Tetragonal Y3InSc4Te4 from first principles

This crystal was modelled from YScTe (P4/nmm) by replacing 25% of the Y by In in an ordered pattern.

We optimised the atoms and lattice with plane-wave r2SCAN in our DFT code, keeping the symmetry. For comparison we relaxed it with PBEsol (our DFT code) and the machine-learned potential PET-OMAD-S.

Computing times, on virtual CPUs of a shared AMD EPYC server
Method | k-points | One run
r2SCAN (our DFT code) | 5×5×5 | 91 s on 1 CPU
PBEsol (our DFT code) | 5×5×5 | 58 s on 1 CPU
r2SCAN+rVV10 (VASP) | 5×5×5 | not given
TM (VASP) | 5×5×5 | not given
PET-OMAD-S | n/a | under 1 s on 1 CPU
One run is the wall time to compute the 12-atom cell from scratch, at fixed geometry with those k-points, plus any analysis of its bands, orbitals and charges, which differs between methods.

A machine-learned potential finds that this structure, once disturbed, distorts and gains at least 12 meV per atom. The density of states is a broadened average over interpolated bands, and can be 20% or more from the value at the Fermi level itself.

Property | Method and value
Formation energy (eV/atom) | r2SCAN gives −0.836, PBEsol gives −0.791, PET-OMAD-S gives −0.809
Volume per atom (Å³) | r2SCAN gives 25.67, PBEsol gives 24.65, PET-OMAD-S gives 24.74
Density of states within 0.4 eV of E_F (states/eV per atom) | r2SCAN gives 0.85, PBEsol gives 0.90

It has no band gap in r2SCAN, and the states at the Fermi level are mainly Sc d and Y d. LDA in the program GPAW has no result, as it didn't converge within the allowed steps.

At 0 K, r2SCAN finds no imaginary vibration at the zone centre, though PBEsol finds it unstable against strain.

The crystal is tetragonal (I4mm). Its primitive cell in extended XYZ format, in Å:
12
Lattice="-4.3211 4.3211 0 -4.3211 -4.3211 0 4.3211 0 8.2486" pbc="T T T"
Sc -8.621 0 0.011
Sc -4.342 0 0.011
Sc -6.482 2.139 0.011
Sc -6.482 -2.139 0.011
In -6.482 0 2.904
Y -2.161 0 2.945
Y 0 2.161 5.286
Y 0 -2.161 5.286
Te 2.161 0 6.271
Te -2.161 0 6.053
Te -4.321 -2.161 2.102
Te -4.321 2.161 2.102